Relaxed structures: In2GaAsSb2

One point defect at a time was put into In2GaAsSb2: In-on-Ga antisite; In-on-As antisite; Ga-on-In antisite (site 1 of 2). The perfect cell has 24 atoms. Its lattice was held, and the atoms relaxed.

In2GaAsSb2 (P-4m2), relaxed in PBEsol:
{"group": "P-4m2", "cell": {"a": 4.414, "c": 18.726}, "sites": [["As", "2e", 0, 0, 0.3299], ["Ga", "2g", 0, 0.5, 0.92], ["In", "2g", 0, 0.5, 0.2507], ["In", "2g", 0, 0.5, 0.5907], ["Sb", "1a", 0, 0, 0], ["Sb", "1c", 0.5, 0.5, 0.5], ["Sb", "2f", 0.5, 0.5, 0.1593]]}

A neutral In-on-Ga antisite in In2GaAsSb2 (P-4m2), 24-atom cell, relaxed in r2SCAN:
24
Lattice="-4.4315 4.4315 0 -4.4315 -4.4315 0 4.4315 0 18.8318" pbc="T T T"
Sb -8.782 0 0.083
Sb -4.513 0 0.083
Ga -4.432 -2.216 1.569
Ga -4.432 2.216 1.569
Sb -2.216 -2.19 3.047
Sb -2.216 2.19 3.047
In -6.647 0 4.725
In -2.216 0 4.781
As -4.446 0 6.229
As 0.014 0 6.229
In -4.432 -2.216 7.708
In -4.432 2.216 7.708
Sb -2.216 -2.2 9.4
Sb -2.216 2.2 9.4
In -2.216 0 11.12
In 2.216 0 11.065
As -4.455 0 12.572
As 0.024 0 12.572
In 0 -2.216 14.049
In 0 2.216 14.049
Sb -2.216 -2.114 15.75
Sb -2.216 2.114 15.75
Ga -2.216 0 17.339
In 2.216 0 17.31

A neutral In-on-Ga antisite in In2GaAsSb2 (P-4m2), 24-atom cell, relaxed in PBEsol:
24
Lattice="-4.4141 4.4141 0 -4.4141 -4.4141 0 4.4141 0 18.726" pbc="T T T"
Sb -8.749 0 0.082
Sb -4.494 0 0.082
Ga -4.414 -2.207 1.561
Ga -4.414 2.207 1.561
Sb -2.207 -2.177 3.032
Sb -2.207 2.177 3.032
In -6.621 0 4.692
In -2.207 0 4.762
As -4.433 0 6.195
As 0.019 0 6.195
In -4.414 -2.207 7.665
In -4.414 2.207 7.665
Sb -2.207 -2.185 9.348
Sb -2.207 2.185 9.348
In 2.207 0 10.994
In -2.207 0 11.065
As -4.442 0 12.5
As 0.027 0 12.5
In 0 -2.207 13.969
In 0 2.207 13.969
Sb -2.207 -2.105 15.659
Sb -2.207 2.105 15.659
Ga -2.207 0 17.243
In 2.207 0 17.209

A neutral In-on-As antisite in In2GaAsSb2 (P-4m2), 24-atom cell, relaxed in r2SCAN:
24
Lattice="-4.4315 4.4315 0 -4.4315 -4.4315 0 4.4315 0 18.8318" pbc="T T T"
Ga -4.432 -2.251 1.441
Ga -4.432 2.251 1.441
Sb -2.216 -2.216 2.922
Sb -2.216 2.216 2.922
In -6.565 0 4.645
In -2.298 0 4.645
As -4.432 0 6.199
In 0 0 6.21
In -4.432 -2.116 7.778
In -4.432 2.116 7.778
Sb -2.216 -2.216 9.484
Sb -2.216 2.216 9.484
In -2.175 0 11.195
In 2.175 0 11.195
As -4.432 0 12.622
As 0 0 12.716
In 0 -2.245 14.136
In 0 2.245 14.136
Sb -2.216 -2.216 15.837
Sb -2.216 2.216 15.837
Ga -2.192 0 17.304
Ga 2.192 0 17.304
Sb -4.432 0 18.752
Sb 0 0 18.829

A neutral In-on-As antisite in In2GaAsSb2 (P-4m2), 24-atom cell, relaxed in PBEsol:
24
Lattice="-4.4141 4.4141 0 -4.4141 -4.4141 0 4.4141 0 18.726" pbc="T T T"
Sb -4.414 0 0.003
Ga -4.414 -2.245 1.436
Ga -4.414 2.245 1.436
Sb -2.207 -2.207 2.91
Sb -2.207 2.207 2.91
In -6.546 0 4.624
In -2.282 0 4.624
As -4.414 0 6.165
In 0 0 6.184
In -4.414 -2.113 7.732
In -4.414 2.113 7.732
Sb -2.207 -2.207 9.429
Sb -2.207 2.207 9.429
In -2.161 0 11.128
In 2.161 0 11.128
As -4.414 0 12.541
As 0 0 12.649
In 0 -2.242 14.053
In 0 2.242 14.053
Sb -2.207 -2.207 15.746
Sb -2.207 2.207 15.746
Ga -2.179 0 17.207
Ga 2.179 0 17.207
Sb -4.414 0 18.642

A neutral Ga-on-In antisite (site 1 of 2) in In2GaAsSb2 (P-4m2), 24-atom cell, relaxed in r2SCAN:
24
Lattice="-4.4315 4.4315 0 -4.4315 -4.4315 0 4.4315 0 18.8318" pbc="T T T"
Ga -4.432 -2.216 1.506
Ga -4.432 2.216 1.506
Sb -2.216 -2.228 3.016
Sb -2.216 2.228 3.016
In -2.216 0 4.735
In -6.647 0 4.778
As -4.411 0 6.268
As -0.02 0 6.268
In -4.432 -2.216 7.782
In -4.432 2.216 7.782
Sb -2.216 -2.315 9.513
Sb -2.216 2.315 9.513
In -2.216 0 11.108
Ga 2.216 0 11.131
As -4.53 0 12.525
As 0.099 0 12.525
In 0 -2.216 14.038
In 0 2.216 14.038
Sb -2.216 -2.194 15.78
Sb -2.216 2.194 15.78
Ga -2.216 0 17.311
Ga 2.216 0 17.268
Sb 0.01 0 18.814
Sb 4.421 0 18.814

A neutral Ga-on-In antisite (site 1 of 2) in In2GaAsSb2 (P-4m2), 24-atom cell, relaxed in PBEsol:
24
Lattice="-4.4141 4.4141 0 -4.4141 -4.4141 0 4.4141 0 18.726" pbc="T T T"
Ga -4.414 -2.207 1.498
Ga -4.414 2.207 1.498
Sb -2.207 -2.222 3.001
Sb -2.207 2.222 3.001
In -2.207 0 4.706
In -6.621 0 4.756
As -4.393 0 6.234
As -0.022 0 6.234
In -4.414 -2.207 7.738
In -4.414 2.207 7.738
Sb -2.207 -2.307 9.458
Sb -2.207 2.307 9.458
In -2.207 0 11.043
Ga 2.207 0 11.071
As -4.509 0 12.454
As 0.095 0 12.454
In 0 -2.207 13.959
In 0 2.207 13.959
Sb -2.207 -2.184 15.69
Sb -2.207 2.184 15.69
Ga -2.207 0 17.216
Ga 2.207 0 17.168
Sb 0.012 0 18.708
Sb 4.402 0 18.708
